Relaxed structures: Fe9CoPt2

One point defect at a time was put into Fe9CoPt2: Pt-on-Fe antisite (site 3 of 6); Fe vacancy (site 6 of 6); Pt vacancy. The perfect cell has 24 atoms. Its lattice was held, and the atoms relaxed.

Fe9CoPt2 (P2/m), spin-polarized, relaxed in r2SCAN:
{"group": "P2/m", "cell": {"a": 5.075, "b": 4.146, "c": 7.149, "beta": 90.39}, "sites": [["Co", "1e", 0.5, 0.5, 0], ["Fe", "1b", 0, 0.5, 0], ["Fe", "1c", 0, 0, 0.5], ["Fe", "1g", 0.5, 0, 0.5], ["Fe", "2m", 0.1625, 0, 0.1657], ["Fe", "2m", 0.3459, 0, 0.8436], ["Fe", "2n", 0.3351, 0.5, 0.3241], ["Pt", "2n", 0.1699, 0.5, 0.6681]]}
